Relaxed structures: FeCoB

One point defect at a time was put into FeCoB: B vacancy; Co-on-Fe antisite. The perfect cell has 36 atoms. Its lattice was held, and the atoms relaxed.

A neutral B vacancy in FeCoB (Fmmm), 36-atom cell, spin-polarized, relaxed in PBEsol:
{"group": "C222", "cell": {"a": 6.944, "b": 12.391, "c": 7.128}, "sites": [["B", "2a", 0, 0, 0], ["B", "2c", 0, 0.5, 0.5], ["B", "2d", 0, 0, 0.5], ["B", "4g", 0, 0.1678, 0], ["B", "4g", 0, 0.3312, 0], ["B", "4h", 0, 0.1656, 0.5], ["B", "4h", 0, 0.3347, 0.5], ["Co", "4k", 0.25, 0.25, 0.5846], ["Co", "4k", 0.25, 0.25, 0.9139], ["Co", "8l", 0.2487, 0.4174, 0.4129], ["Co", "8l", 0.249, 0.4164, 0.0822], ["Fe", "8l", 0.0832, 0.4175, 0.7553], ["Fe", "8l", 0.0847, 0.2501, 0.2511], ["Fe", "8l", 0.0859, 0.0828, 0.7514]]}

A neutral Co-on-Fe antisite in FeCoB (Fmmm), 36-atom cell, spin-polarized, relaxed in PBEsol:
{"group": "Amm2", "cell": {"a": 7.128, "b": 12.391, "c": 6.944}, "sites": [["B", "8f", 0.2499, 0.2493, 0.9165], ["B", "8f", 0.25, 0.0833, 0.9165], ["B", "8f", 0.2518, 0.082, 0.4178], ["Co", "2b", 0.5, 0, 0.4994], ["Co", "4c", 0.1635, 0, 0.6674], ["Co", "4c", 0.3353, 0, 0.1659], ["Co", "8f", 0.1649, 0.1666, 0.1677], ["Co", "8f", 0.3351, 0.167, 0.6654], ["Fe", "2a", 0, 0, 0.0018], ["Fe", "2a", 0, 0, 0.3329], ["Fe", "2b", 0.5, 0, 0.8321], ["Fe", "4d", 0, 0.1666, 0.5012], ["Fe", "4d", 0, 0.1667, 0.8329], ["Fe", "4e", 0.5, 0.1666, 0.0005], ["Fe", "4e", 0.5, 0.1673, 0.3314]]}
